Trigonal Y3PBi2 from first principles

The starting structure is a calculated one from the Open Quantum Materials Database.

Method
VASP relaxed the cell in r2SCAN, with PBE PAW potentials (P, Y_sv, Bi_d), a 500 eV cutoff, Gaussian smearing of 0.1 eV. A copy was also relaxed with PBEsol (VASP) and the machine-learned potential SevenNet-0.

Computing times, on virtual CPUs of a shared Intel Xeon server
Method | k-points | One run
r2SCAN (VASP) | 11×11×4 | not given
r2SCAN (GPAW) | 11×11×4 | 2.6 min on 8 CPUs
PBEsol (VASP) | 11×11×4 | not given
MS0 (VASP) | 11×11×4 | not given
HSE06 (VASP) | 10×10×4 | not given
SevenNet-0 | n/a | under 1 s on 1 CPU
One run is the wall time to compute the 6-atom cell from scratch, at fixed geometry with those k-points, plus any analysis of its bands, orbitals and charges, which differs between methods. HSE06 (VASP) takes its exact exchange from every second k-point along each axis.

The formation energy's elemental references include orthorhombic P. The density of states is a broadened average over interpolated bands, and can be 20% or more from the value at the Fermi level itself.

Structure
The crystal is trigonal (P-3m1). Its primitive cell in POSCAR format:
Y3PBi2
1.0
4.2819 0 0
-2.141 3.7082 0
0 0 10.7165
P Y Bi
1 3 2
Direct
0 0 0.5
0 0 0
0.3333 0.6667 0.3569
0.6667 0.3333 0.6431
0.3333 0.6667 0.8232
0.6667 0.3333 0.1768

Properties
Formation energy (eV/atom): r2SCAN gives −1.346, PBEsol gives −1.162, SevenNet-0 gives −1.164
Volume per atom (Å³): r2SCAN gives 28.36, PBEsol gives 27.20, SevenNet-0 gives 28.21
Bulk modulus (GPa): SevenNet-0 gives 64
Density of states at E_F (states/eV per atom): r2SCAN gives 0.16, PBEsol gives 0.24

It has no band gap in r2SCAN, and the states at the Fermi level are mainly Y d and Bi p. It has none in HSE06 either.

Stability
At 0 K, SevenNet-0 finds no imaginary vibration in a supercell of 24 atoms.